Relaxed structures: Ag3AuTeSe

Biaxial strain was applied to Ag3AuTeSe in the (0001) plane. Positive strain is tensile. The atoms and the rest of the lattice relaxed, so that the only stress is the imposed one.

Ag3AuTeSe (R3), relaxed in revTPSS (VASP):
{"group": "R3", "cell": {"a": 7.465, "c": 8.618}, "sites": [["Ag", "9b", 0.0181, 0.6716, 0.6703], ["Au", "3a", 0, 0, 0.5019], ["Se", "3a", 0, 0, 0.7925], ["Te", "3a", 0, 0, 0.1948]]}

Ag3AuTeSe (R3), -1.6% biaxial strain in the (0001) plane, relaxed in HSE06 (our DFT code):
{"group": "R3", "cell": {"a": 7.493, "c": 8.807}, "sites": [["Ag", "9b", 0.029, 0.6736, 0.671], ["Au", "3a", 0, 0, 0.5015], ["Se", "3a", 0, 0, 0.783], ["Te", "3a", 0, 0, 0.2025]]}

Ag3AuTeSe (R3), -1.6% biaxial strain in the (0001) plane, relaxed in PBEsol (our DFT code):
{"group": "R3", "cell": {"a": 7.33, "c": 8.632}, "sites": [["Ag", "9b", 0.0219, 0.6727, 0.6701], ["Au", "3a", 0, 0, 0.5021], ["Se", "3a", 0, 0, 0.7924], ["Te", "3a", 0, 0, 0.1951]]}

Ag3AuTeSe (R3), -1.6% biaxial strain in the (0001) plane, relaxed in r2SCAN (our DFT code):
{"group": "R3", "cell": {"a": 7.455, "c": 8.769}, "sites": [["Ag", "9b", 0.025, 0.6731, 0.6706], ["Au", "3a", 0, 0, 0.5018], ["Se", "3a", 0, 0, 0.7865], ["Te", "3a", 0, 0, 0.2]]}

Ag3AuTeSe (R3), -1.6% biaxial strain in the (0001) plane, relaxed in revTPSS (VASP):
{"group": "R3", "cell": {"a": 7.345, "c": 8.696}, "sites": [["Ag", "9b", 0.0217, 0.6717, 0.6693], ["Au", "3a", 0, 0, 0.5026], ["Se", "3a", 0, 0, 0.7926], ["Te", "3a", 0, 0, 0.1969]]}

Ag3AuTeSe (R3), -0.8% biaxial strain in the (0001) plane, relaxed in HSE06 (our DFT code):
{"group": "R3", "cell": {"a": 7.554, "c": 8.769}, "sites": [["Ag", "9b", 0.0272, 0.6738, 0.6718], ["Au", "3a", 0, 0, 0.5008], ["Se", "3a", 0, 0, 0.7829], ["Te", "3a", 0, 0, 0.201]]}

Ag3AuTeSe (R3), -0.8% biaxial strain in the (0001) plane, relaxed in PBEsol (our DFT code):
{"group": "R3", "cell": {"a": 7.39, "c": 8.591}, "sites": [["Ag", "9b", 0.0203, 0.6727, 0.6708], ["Au", "3a", 0, 0, 0.5016], ["Se", "3a", 0, 0, 0.7921], ["Te", "3a", 0, 0, 0.1939]]}

Ag3AuTeSe (R3), -0.8% biaxial strain in the (0001) plane, relaxed in r2SCAN (our DFT code):
{"group": "R3", "cell": {"a": 7.516, "c": 8.728}, "sites": [["Ag", "9b", 0.0231, 0.6732, 0.6714], ["Au", "3a", 0, 0, 0.5011], ["Se", "3a", 0, 0, 0.7862], ["Te", "3a", 0, 0, 0.1984]]}

Ag3AuTeSe (R3), -0.8% biaxial strain in the (0001) plane, relaxed in revTPSS (VASP):
{"group": "R3", "cell": {"a": 7.405, "c": 8.655}, "sites": [["Ag", "9b", 0.0197, 0.6716, 0.6698], ["Au", "3a", 0, 0, 0.5022], ["Se", "3a", 0, 0, 0.7926], ["Te", "3a", 0, 0, 0.1957]]}

Ag3AuTeSe (R3), +0.8% biaxial strain in the (0001) plane, relaxed in HSE06 (our DFT code):
{"group": "R3", "cell": {"a": 7.676, "c": 8.714}, "sites": [["Ag", "9b", 0.0233, 0.6744, 0.6745], ["Au", "3a", 0, 0, 0.4983], ["Se", "3a", 0, 0, 0.7808], ["Te", "3a", 0, 0, 0.1973]]}

Ag3AuTeSe (R3), +0.8% biaxial strain in the (0001) plane, relaxed in PBEsol (our DFT code):
{"group": "R3", "cell": {"a": 7.509, "c": 8.522}, "sites": [["Ag", "9b", 0.0171, 0.673, 0.6726], ["Au", "3a", 0, 0, 0.5001], ["Se", "3a", 0, 0, 0.7909], ["Te", "3a", 0, 0, 0.1912]]}

Ag3AuTeSe (R3), +0.8% biaxial strain in the (0001) plane, relaxed in r2SCAN (our DFT code):
{"group": "R3", "cell": {"a": 7.637, "c": 8.666}, "sites": [["Ag", "9b", 0.0186, 0.6735, 0.6741], ["Au", "3a", 0, 0, 0.4987], ["Se", "3a", 0, 0, 0.7842], ["Te", "3a", 0, 0, 0.1947]]}

Ag3AuTeSe (R3), +0.8% biaxial strain in the (0001) plane, relaxed in revTPSS (VASP):
{"group": "R3", "cell": {"a": 7.524, "c": 8.586}, "sites": [["Ag", "9b", 0.0164, 0.6716, 0.6708], ["Au", "3a", 0, 0, 0.5015], ["Se", "3a", 0, 0, 0.7921], ["Te", "3a", 0, 0, 0.1938]]}

Ag3AuTeSe (R3), +1.6% biaxial strain in the (0001) plane, relaxed in HSE06 (our DFT code):
{"group": "R3", "cell": {"a": 7.737, "c": 8.694}, "sites": [["Ag", "9b", 0.0213, 0.6749, 0.6764], ["Au", "3a", 0, 0, 0.4965], ["Se", "3a", 0, 0, 0.7791], ["Te", "3a", 0, 0, 0.1952]]}

Ag3AuTeSe (R3), +1.6% biaxial strain in the (0001) plane, relaxed in PBEsol (our DFT code):
{"group": "R3", "cell": {"a": 7.569, "c": 8.494}, "sites": [["Ag", "9b", 0.0154, 0.6733, 0.6739], ["Au", "3a", 0, 0, 0.499], ["Se", "3a", 0, 0, 0.7898], ["Te", "3a", 0, 0, 0.1896]]}

Ag3AuTeSe (R3), +1.6% biaxial strain in the (0001) plane, relaxed in r2SCAN (our DFT code):
{"group": "R3", "cell": {"a": 7.698, "c": 8.648}, "sites": [["Ag", "9b", 0.0156, 0.6734, 0.6764], ["Au", "3a", 0, 0, 0.4966], ["Se", "3a", 0, 0, 0.782], ["Te", "3a", 0, 0, 0.1922]]}

Ag3AuTeSe (R3), +1.6% biaxial strain in the (0001) plane, relaxed in revTPSS (VASP):
{"group": "R3", "cell": {"a": 7.584, "c": 8.558}, "sites": [["Ag", "9b", 0.0146, 0.6716, 0.6715], ["Au", "3a", 0, 0, 0.501], ["Se", "3a", 0, 0, 0.7917], ["Te", "3a", 0, 0, 0.1928]]}

Ag3AuTeSe (R3), +1.6% biaxial strain in the (0001) plane, other dimensions held, relaxed in HSE06 (our DFT code):
{"group": "R3", "cell": {"a": 7.737, "c": 8.748}, "sites": [["Ag", "9b", 0.0202, 0.6747, 0.6773], ["Au", "3a", 0, 0, 0.4957], ["Se", "3a", 0, 0, 0.7769], ["Te", "3a", 0, 0, 0.1956]]}

Ag3AuTeSe (R3), +1.6% biaxial strain in the (0001) plane, other dimensions held, relaxed in PBEsol (our DFT code):
{"group": "R3", "cell": {"a": 7.569, "c": 8.554}, "sites": [["Ag", "9b", 0.0143, 0.673, 0.6746], ["Au", "3a", 0, 0, 0.4984], ["Se", "3a", 0, 0, 0.7879], ["Te", "3a", 0, 0, 0.19]]}

Ag3AuTeSe (R3), +1.6% biaxial strain in the (0001) plane, other dimensions held, relaxed in r2SCAN (our DFT code):
{"group": "R3", "cell": {"a": 7.698, "c": 8.697}, "sites": [["Ag", "9b", 0.0147, 0.6732, 0.6769], ["Au", "3a", 0, 0, 0.4962], ["Se", "3a", 0, 0, 0.7804], ["Te", "3a", 0, 0, 0.1927]]}

Ag3AuTeSe (R3), +1.6% biaxial strain in the (0001) plane, other dimensions held, relaxed in revTPSS (VASP):
{"group": "R3", "cell": {"a": 7.584, "c": 8.615}, "sites": [["Ag", "9b", 0.0139, 0.6714, 0.6718], ["Au", "3a", 0, 0, 0.5007], ["Se", "3a", 0, 0, 0.7903], ["Te", "3a", 0, 0, 0.1935]]}
